Relaxed structures: TiSe2

Biaxial strain was applied to TiSe2 in the (001) plane. Positive strain is tensile. The atoms and the rest of the lattice relaxed, so that the only stress is the imposed one.

TiSe2 (Pbcn), relaxed in rMS-RPBEl (VASP):
{"group": "Pbcn", "cell": {"a": 5.755, "b": 7.415, "c": 6.301}, "sites": [["Se", "8d", 0.2476, 0.3756, 0.573], ["Ti", "4c", 0, 0.1018, 0.75]]}

TiSe2 (Pbcn), -0.8% biaxial strain in the (001) plane, relaxed in r2SCAN (our DFT code):
{"group": "Pbcn", "cell": {"a": 5.681, "b": 7.323, "c": 6.301}, "sites": [["Se", "8d", 0.2458, 0.3771, 0.5728], ["Ti", "4c", 0, 0.1028, 0.75]]}

TiSe2 (Pbcn), -0.8% biaxial strain in the (001) plane, relaxed in PBEsol (our DFT code):
{"group": "Pbcn", "cell": {"a": 5.559, "b": 7.235, "c": 6.185}, "sites": [["Se", "8d", 0.2344, 0.3782, 0.5712], ["Ti", "4c", 0, 0.1023, 0.75]]}

TiSe2 (Pbcn), -0.8% biaxial strain in the (001) plane, relaxed in rMS-RPBEl (VASP):
{"group": "Pbcn", "cell": {"a": 5.708, "b": 7.355, "c": 6.327}, "sites": [["Se", "8d", 0.2455, 0.3761, 0.5723], ["Ti", "4c", 0, 0.1028, 0.75]]}

TiSe2 (Pbcn), -1.6% biaxial strain in the (001) plane, relaxed in r2SCAN (our DFT code):
{"group": "Pbcn", "cell": {"a": 5.635, "b": 7.264, "c": 6.33}, "sites": [["Se", "8d", 0.244, 0.3776, 0.5721], ["Ti", "4c", 0, 0.1038, 0.75]]}

TiSe2 (Pbcn), -1.6% biaxial strain in the (001) plane, relaxed in PBEsol (our DFT code):
{"group": "Pbcn", "cell": {"a": 5.514, "b": 7.177, "c": 6.218}, "sites": [["Se", "8d", 0.2324, 0.3788, 0.57], ["Ti", "4c", 0, 0.1025, 0.75]]}

TiSe2 (Pbcn), -1.6% biaxial strain in the (001) plane, relaxed in rMS-RPBEl (VASP):
{"group": "Pbcn", "cell": {"a": 5.662, "b": 7.296, "c": 6.356}, "sites": [["Se", "8d", 0.2435, 0.3772, 0.5717], ["Ti", "4c", 0, 0.1049, 0.75]]}

TiSe2 (Pbcn), -2.4% biaxial strain in the (001) plane, relaxed in r2SCAN (our DFT code):
{"group": "Pbcn", "cell": {"a": 5.59, "b": 7.205, "c": 6.361}, "sites": [["Se", "8d", 0.2421, 0.3782, 0.5713], ["Ti", "4c", 0, 0.1047, 0.75]]}

TiSe2 (Pbcn), -2.4% biaxial strain in the (001) plane, relaxed in PBEsol (our DFT code):
{"group": "Pbcn", "cell": {"a": 5.469, "b": 7.119, "c": 6.252}, "sites": [["Se", "8d", 0.2301, 0.3796, 0.5687], ["Ti", "4c", 0, 0.1029, 0.75]]}

TiSe2 (Pbcn), -2.4% biaxial strain in the (001) plane, relaxed in rMS-RPBEl (VASP):
{"group": "Pbcn", "cell": {"a": 5.616, "b": 7.237, "c": 6.39}, "sites": [["Se", "8d", 0.2416, 0.3783, 0.571], ["Ti", "4c", 0, 0.1071, 0.75]]}

TiSe2 (Pbcn), -2.4% biaxial strain in the (001) plane, other dimensions held, relaxed in r2SCAN (our DFT code):
{"group": "Pbcn", "cell": {"a": 5.59, "b": 7.205, "c": 6.276}, "sites": [["Se", "8d", 0.2401, 0.3784, 0.5717], ["Ti", "4c", 0, 0.1046, 0.75]]}

TiSe2 (Pbcn), -2.4% biaxial strain in the (001) plane, other dimensions held, relaxed in PBEsol (our DFT code):
{"group": "Pbcn", "cell": {"a": 5.469, "b": 7.119, "c": 6.155}, "sites": [["Se", "8d", 0.2275, 0.3799, 0.5688], ["Ti", "4c", 0, 0.1024, 0.75]]}

TiSe2 (Pbcn), -2.4% biaxial strain in the (001) plane, other dimensions held, relaxed in rMS-RPBEl (VASP):
{"group": "Pbcn", "cell": {"a": 5.616, "b": 7.237, "c": 6.301}, "sites": [["Se", "8d", 0.2391, 0.3785, 0.5713], ["Ti", "4c", 0, 0.1061, 0.75]]}
